Relaxed structures: PdCoO2

In PdCoO2, one Co atom in 7 was replaced by Al or Sb. All runs used one cell of 28 atoms, in which the atoms and the lattice relaxed.

Sb substituting for Co in PdCoO2 (R-3m), 1 in 7, relaxed in PBE (VASP):
{"group": "R-3", "cell": {"a": 7.705, "c": 18.145}, "sites": [["Co", "18f", 0.0425, 0.2312, 0.6663], ["O", "6c", 0, 0, 0.3873], ["O", "18f", 0.0468, 0.2367, 0.2807], ["O", "18f", 0.0499, 0.2499, 0.0561], ["Pd", "3b", 0, 0, 0.5], ["Pd", "18f", 0.0491, 0.2402, 0.1698], ["Sb", "3a", 0, 0, 0]]}
